Relaxed structures: Fe7GaN2

In Fe7GaN2, one N atom in 8 was replaced by O or S. All runs used one cell of 40 atoms, in which the atoms and the lattice relaxed.

Fe7GaN2 (Fm-3m), spin-polarized, relaxed in PBEsol:
{"group": "Fm-3m", "cell": {"a": 7.38}, "sites": [["Fe", "4a", 0, 0, 0], ["Fe", "24d", 0, 0.25, 0.25], ["Ga", "4b", 0, 0, 0.5], ["N", "8c", 0.25, 0.25, 0.25]]}

O substituting for N in Fe7GaN2 (Fm-3m), 1 in 8, spin-polarized, relaxed in PBEsol:
{"group": "P-43m", "cell": {"a": 7.402}, "sites": [["Fe", "4e", 0.2491, 0.2491, 0.2491], ["Fe", "6f", 0, 0, 0.2497], ["Fe", "6g", 0.2463, 0.5, 0.5], ["Fe", "12h", 0, 0.2493, 0.5], ["Ga", "4e", 0.2485, 0.2485, 0.7515], ["N", "1a", 0, 0, 0], ["N", "3c", 0, 0.5, 0.5], ["N", "3d", 0, 0, 0.5], ["O", "1b", 0.5, 0.5, 0.5]]}

S substituting for N in Fe7GaN2 (Fm-3m), 1 in 8, spin-polarized, relaxed in PBEsol:
40
Lattice="7.4688 -0.1182 0.1189 0.1182 -7.4557 -0.1115 -0.1189 -0.1115 -7.4468" pbc="T T T"
Fe 5.389 -5.775 -7.389
Fe 5.41 -2.166 -7.36
Fe 3.522 -4.053 -7.285
S 2.222 -5.347 -5.996
Fe 0.064 -5.818 -5.829
Fe 1.298 -3.572 -5.63
Fe 3.624 -2.177 -5.557
N 1.778 -1.839 -5.575
Fe 5.416 -0.181 -5.558
Fe 2.053 -7.495 -5.476
N 5.73 -5.763 -5.548
Fe 5.823 -3.884 -5.496
N 5.501 -2.045 -5.507
Fe 7.344 -1.743 -5.474
Fe 3.995 -5.73 -5.071
Fe 1.743 -5.496 -3.84
Ga 7.505 -7.628 -3.708
Fe 5.947 -5.743 -3.653
Fe 1.91 -2.066 -3.705
Ga 3.773 -3.768 -3.629
Fe 5.556 -2.019 -3.636
Fe 3.795 -0.224 -3.599
Fe 7.41 -3.782 -3.55
Fe 1.812 -0.114 -2.177
Fe 3.801 -5.724 -2.132
N 1.917 -5.675 -2.037
N 5.646 -5.718 -1.815
N 1.848 -1.951 -1.842
N 5.567 -2.005 -1.768
Fe 7.441 -2.02 -1.763
Fe 5.562 -0.136 -1.759
Fe 7.511 -5.659 -1.721
Fe 5.528 -3.863 -1.736
Fe 1.894 -3.827 -1.698
Fe 3.706 -2.041 -1.725
Fe 1.956 -6.182 -0.31
Ga 7.426 -3.799 -0.009
Fe 1.843 -1.594 -0.007
Fe 7.341 -0.168 0.005
Ga 3.818 -0.139 0.036
